Relaxed structures: ScAuCuGa

Films of ScAuCuGa with (110) faces were cut to different thicknesses. Each has the bulk's composition, and bare surfaces. The in-plane lattice was held at the bulk's, and all atoms relaxed.

The (110) surface of ScAuCuGa (F-43m), 4.5 Å film, relaxed in r2SCAN:
8
Lattice="6.3673 0 0 0 4.5023 0 0 0 15.237" pbc="T T F"
Au 1.45 0 6.44
Sc 3.186 2.251 6.415
Cu 4.974 0 6.588
Ga 6.309 2.251 6.709
Ga 3.125 0 8.528
Cu 1.791 2.251 8.649
Sc 0.002 0 8.822
Au 4.633 2.251 8.797

The (110) surface of ScAuCuGa (F-43m), 4.5 Å film, relaxed in PBEsol:
8
Lattice="6.3272 0 0 0 4.474 0 0 0 15.237" pbc="T T F"
Sc 3.166 2.237 6.405
Au 1.441 0 6.466
Cu 4.931 0 6.609
Ga 6.281 2.237 6.702
Ga 3.117 0 8.535
Cu 1.767 2.237 8.628
Sc 0.003 0 8.832
Au 4.604 2.237 8.771

The (110) surface of ScAuCuGa (F-43m), 6.7 Å film, relaxed in r2SCAN:
12
Lattice="6.3673 0 0 0 4.5023 0 0 0 17.474" pbc="T T F"
Cu 5.034 0 6.383
Sc 3.184 2.251 6.369
Au 1.556 0 6.471
Ga 6.31 2.251 6.629
Ga 3.104 0 8.737
Sc 6.295 0 8.737
Cu 1.671 2.251 8.737
Au 4.517 2.251 8.737
Ga 6.31 2.251 10.845
Au 1.556 0 11.003
Cu 5.034 0 11.091
Sc 3.184 2.251 11.105

The (110) surface of ScAuCuGa (F-43m), 6.7 Å film, relaxed in PBEsol:
12
Lattice="6.3272 0 0 0 4.474 0 0 0 17.474" pbc="T T F"
Sc 3.164 2.237 6.381
Au 1.548 0 6.48
Cu 4.91 0 6.48
Ga 6.299 2.237 6.65
Ga 3.1 0 8.737
Sc 6.292 0 8.737
Cu 1.695 2.237 8.737
Au 4.525 2.237 8.737
Ga 6.299 2.237 10.824
Au 1.548 0 10.994
Cu 4.91 0 10.994
Sc 3.164 2.237 11.093

The (110) surface of ScAuCuGa (F-43m), 8.9 Å film, relaxed in r2SCAN:
16
Lattice="6.3673 0 0 0 4.5023 0 0 0 19.711" pbc="T T F"
Cu 5.381 0 5.962
Sc 3.389 2.251 6.449
Au 1.715 0 6.48
Ga 6.291 2.251 6.583
Sc 6.052 0 8.492
Cu 1.557 2.251 8.672
Ga 3.011 0 8.813
Au 4.44 2.251 8.965
Au 1.256 0 10.746
Ga 6.195 2.251 10.898
Cu 4.741 0 11.039
Sc 2.868 2.251 11.219
Ga 3.107 0 13.128
Au 4.898 2.251 13.231
Sc 0.205 0 13.262
Cu 2.198 2.251 13.749

The (110) surface of ScAuCuGa (F-43m), 8.9 Å film, relaxed in PBEsol:
16
Lattice="6.3272 0 0 0 4.474 0 0 0 19.711" pbc="T T F"
Cu 5.216 0 6.072
Au 1.654 0 6.501
Sc 3.342 2.237 6.456
Ga 6.258 2.237 6.601
Sc 6.079 0 8.548
Cu 1.582 2.237 8.677
Ga 3.033 0 8.798
Au 4.471 2.237 8.928
Au 1.308 0 10.783
Ga 6.197 2.237 10.913
Cu 4.746 0 11.034
Sc 2.915 2.237 11.163
Ga 3.094 0 13.11
Au 4.817 2.237 13.21
Sc 0.179 0 13.255
Cu 2.053 2.237 13.639

The (110) surface of ScAuCuGa (F-43m), 11.2 Å film, relaxed in r2SCAN:
20
Lattice="6.3673 0 0 0 4.5023 0 0 0 21.948" pbc="T T F"
Cu 5.36 0 5.991
Sc 3.435 2.251 6.344
Au 1.763 0 6.494
Ga 6.309 2.251 6.52
Cu 1.666 2.251 8.414
Sc 6.196 0 8.542
Au 4.553 2.251 8.833
Ga 3.018 0 8.894
Au 1.228 0 10.974
Cu 4.729 0 10.974
Sc 2.86 2.251 10.974
Ga 6.174 2.251 10.974
Ga 3.018 0 13.054
Au 4.553 2.251 13.115
Sc 6.196 0 13.406
Cu 1.666 2.251 13.534
Ga 6.309 2.251 15.428
Au 1.763 0 15.454
Sc 3.435 2.251 15.604
Cu 5.36 0 15.957

The (110) surface of ScAuCuGa (F-43m), 11.2 Å film, relaxed in PBEsol:
20
Lattice="6.3272 0 0 0 4.474 0 0 0 21.948" pbc="T T F"
Cu 5.195 0 6.123
Sc 3.368 2.237 6.395
Au 1.693 0 6.533
Ga 6.275 2.237 6.548
Cu 1.634 2.237 8.5
Sc 6.196 0 8.603
Au 4.57 2.237 8.833
Ga 3.049 0 8.864
Au 1.306 0 10.974
Cu 4.719 0 10.974
Sc 2.913 2.237 10.974
Ga 6.193 2.237 10.974
Ga 3.049 0 13.084
Au 4.57 2.237 13.115
Sc 6.196 0 13.345
Cu 1.634 2.237 13.448
Au 1.693 0 15.415
Ga 6.275 2.237 15.4
Sc 3.368 2.237 15.553
Cu 5.195 0 15.825
